Relaxed structures: In3AlN4

One point defect at a time was put into In3AlN4: N vacancy (site 3 of 4); In vacancy (site 1 of 3); Al-on-In antisite (site 3 of 3). The perfect cell has 32 atoms. Its lattice was held, and the atoms relaxed.

In3AlN4 (R3m), relaxed in PBE (Quantum ESPRESSO):
{"group": "R3m", "cell": {"a": 3.447, "c": 34.076}, "sites": [["Al", "3a", 0, 0, 0.5011], ["In", "3a", 0, 0, 0.0001], ["In", "3a", 0, 0, 0.2463], ["In", "3a", 0, 0, 0.7541], ["N", "3a", 0, 0, 0.0636], ["N", "3a", 0, 0, 0.3098], ["N", "3a", 0, 0, 0.5562], ["N", "3a", 0, 0, 0.8188]]}

A neutral N vacancy (site 3 of 4) in In3AlN4 (R3m), 32-atom cell, relaxed in PBE (Quantum ESPRESSO) (doubtful: the result may have an error that comes from the set-up or the analysis):
{"group": "R3m", "cell": {"a": 6.895, "c": 34.076}, "sites": [["Al", "3a", 0, 0, 0.0034], ["Al", "9b", 0.1687, 0.3374, 0.3316], ["In", "3a", 0, 0, 0.2529], ["In", "3a", 0, 0, 0.501], ["In", "3a", 0, 0, 0.7459], ["In", "9b", 0.0003, 0.5002, 0.4998], ["In", "9b", 0.1671, 0.3342, 0.0798], ["In", "9b", 0.1747, 0.3494, 0.5873], ["N", "3a", 0, 0, 0.1897], ["N", "3a", 0, 0, 0.4366], ["N", "3a", 0, 0, 0.6808], ["N", "9b", 0.0004, 0.5002, 0.4361], ["N", "9b", 0.0036, 0.5018, 0.6803], ["N", "9b", 0.1671, 0.3343, 0.5238], ["N", "9b", 0.1675, 0.335, 0.2766]]}

A neutral In vacancy (site 1 of 3) in In3AlN4 (R3m), 32-atom cell, spin-polarized, relaxed in PBE (Quantum ESPRESSO) (doubtful):
{"group": "R3m", "cell": {"a": 6.895, "c": 34.076}, "sites": [["Al", "3a", 0, 0, 0.4993], ["Al", "9b", 0.1668, 0.3336, 0.8326], ["In", "3a", 0, 0, 0.2463], ["In", "3a", 0, 0, 0.7539], ["In", "9b", 0.0004, 0.5002, 0.7535], ["In", "9b", 0.0063, 0.5031, 0.2461], ["In", "9b", 0.1676, 0.3352, 0.3333], ["N", "3a", 0, 0, 0.1815], ["N", "3a", 0, 0, 0.4446], ["N", "3a", 0, 0, 0.6904], ["N", "3a", 0, 0, 0.928], ["N", "9b", 0.0004, 0.5002, 0.9367], ["N", "9b", 0.0013, 0.5007, 0.1811], ["N", "9b", 0.1668, 0.3336, 0.7775], ["N", "9b", 0.1743, 0.3485, 0.0246]]}

A neutral Al-on-In antisite (site 3 of 3) in In3AlN4 (R3m), 32-atom cell, relaxed in PBE (Quantum ESPRESSO):
{"group": "R3m", "cell": {"a": 6.895, "c": 34.076}, "sites": [["Al", "3a", 0, 0, 0.2542], ["Al", "3a", 0, 0, 0.9988], ["Al", "9b", 0.0058, 0.5029, 0.9974], ["In", "3a", 0, 0, 0.4996], ["In", "3a", 0, 0, 0.7459], ["In", "9b", 0.0006, 0.5003, 0.746], ["In", "9b", 0.001, 0.5005, 0.2537], ["In", "9b", 0.1693, 0.3387, 0.8349], ["N", "3a", 0, 0, 0.197], ["N", "3a", 0, 0, 0.436], ["N", "3a", 0, 0, 0.6791], ["N", "3a", 0, 0, 0.9437], ["N", "9b", 0, 0.5, 0.6809], ["N", "9b", 0.0009, 0.5005, 0.1902], ["N", "9b", 0.0282, 0.5141, 0.9415], ["N", "9b", 0.1671, 0.3342, 0.7706]]}
